Ca4Ag2BiSbS8 (C2/m)

This crystal was derived from Ca2AgBiSe4 (P2/m) by replacing Se by S, then replacing 50% of the Bi by Sb in an ordered pattern.

Method
HSE06: hybrid DFT (VASP), gave the structure
r2SCAN: meta-GGA DFT (VASP), relaxed for itself
PET-OMAD-S: machine-learned potential, relaxed for itself

Computing times, on virtual CPUs of a shared Intel Xeon server
Method | k-points | One run
HSE06 (VASP) | 2×2×2 | 5.5 min on 12 CPUs
r2SCAN (VASP) | 4×4×4 | 4.3 min on 6 CPUs
TM (VASP) | 4×4×4 | 5.6 min on 4 CPUs
PBE0 (VASP) | 2×2×2 | 3.5 min on 16 CPUs
PET-OMAD-S | n/a | under 1 s on 1 CPU
One run is the wall time to compute the 16-atom cell from scratch, at fixed geometry with those k-points, plus any analysis of its bands, orbitals and charges, which differs between methods. Semilocal runs correct the energies, forces and stresses of HSE06 (VASP) for a coarse k-mesh, and a single run's time leaves them out.

A machine-learned potential finds that this structure, once disturbed, distorts and gains at least 7 meV per atom. Spin-orbit coupling is left out of the properties listed below, though the crystal holds Bi and Sb. The formation energy's elemental references include the S8 molecule. The HSE06 k-mesh is coarse, which can put its gap about 0.05 eV off.

Properties
Property | Method and value
Band gap (eV) | HSE06 gives 1.89, r2SCAN gives 1.38
Formation energy (eV/atom) | HSE06 gives −1.187, r2SCAN gives −1.289, PET-OMAD-S gives −1.157
Volume per atom (Å³) | HSE06 gives 22.65, r2SCAN gives 22.68, PET-OMAD-S gives 21.78
Bulk modulus (GPa) | PET-OMAD-S gives 63

In HSE06 the gap is nearly direct in this ordered cell. PBE0 typically makes a semiconductor's gap 0.5 eV too wide. The hybrid PBE0 in the program VASP disagrees on the band gap, giving 2.54 eV.

Stability
At 0 K, PET-OMAD-S finds no imaginary vibration at the zone centre.

Structure
{"space_group": "C2/m (No. 12)", "abc_angstrom": [13.74, 8.039, 7.994], "angles": [90, 124.82, 90], "sites": [["Ca", "2a", 0, 0, 0], ["Ca", "2b", 0, 0.5, 0], ["Ca", "4f", 0.25, 0.25, 0.5], ["S", "8j", 0.0018, 0.2534, 0.257], ["S", "4i", 0.2562, 0, 0.258], ["S", "4i", 0.2476, 0, 0.7457], ["Ag", "4e", 0.25, 0.25, 0], ["Sb", "2d", 0, 0.5, 0.5], ["Bi", "2c", 0, 0, 0.5]]}